Computed properties of La3TiAl2O9 (Cmmm)

The starting structure is that of LaAlO3 (Pm-3m), with 1/3 of the Al replaced by Ti in one ordered arrangement.

How was it computed?
The geometry is from r2SCAN (VASP, 520 eV cutoff) under symmetry constraints. Values from PBEsol (VASP) and the machine-learned potential SevenNet-0 follow a separate relaxation.

Computing times, on virtual CPUs of a shared Intel Xeon server
Method | k-points | One run
r2SCAN (VASP) | 6×6×8 | 35 min on 16 CPUs
PBEsol (VASP) | 6×6×8 | 3.1 min on 12 CPUs
LAK (VASP) | 6×6×8 | 30 min on 8 CPUs
SevenNet-0 | n/a | under 1 s on 1 CPU
One run is the wall time to compute the 15-atom cell from scratch, at fixed geometry with those k-points, plus any analysis of its bands, orbitals and charges, which differs between methods.

r2SCAN tends to overstate a metal's moments. r2SCAN often misses the gap of magnetic compounds like this one. The spins were started parallel, and another order may lie lower.

Where are the atoms?
The crystal is orthorhombic (Cmmm). Its primitive cell in fractional coordinates:
a, b, c = 8.572, 8.572, 3.864 Å; α, β, γ = 90°, 90°, 143.23°
O 0.8294 0.1706 0.5
O 0 0.5 0
O 0.5 0 0
O 0.1706 0.8294 0.5
O 0.328 0.1539 0
O 0.8461 0.672 0
O 0.5 0.5 0.5
O 0.672 0.8461 0
O 0.1539 0.328 0
Al 0.8309 0.1691 0
Al 0.1691 0.8309 0
Ti 0.5 0.5 0
La 0.6692 0.3308 0.5
La 0 0 0.5
La 0.3308 0.6692 0.5

What does the calculation predict?
Method | Formation energy (eV/atom) | Spin moment per atom (μB) | Volume per atom (Å³) | Bulk modulus (GPa)
r2SCAN | −3.611 | 0.07 | 11.33 | n/a
PBEsol | −3.383 | 0.06 | 11.16 | n/a
SevenNet-0 | −3.292 | n/a | 11.55 | 175

It has no band gap in r2SCAN, and the states at the Fermi level are mainly Ti d. r2SCAN in the program GPAW has no result, as it didn't converge within the allowed steps.

What is known of its stability?
At 0 K, SevenNet-0 finds it unstable, with imaginary vibration at the zone centre (down to 60i cm⁻¹).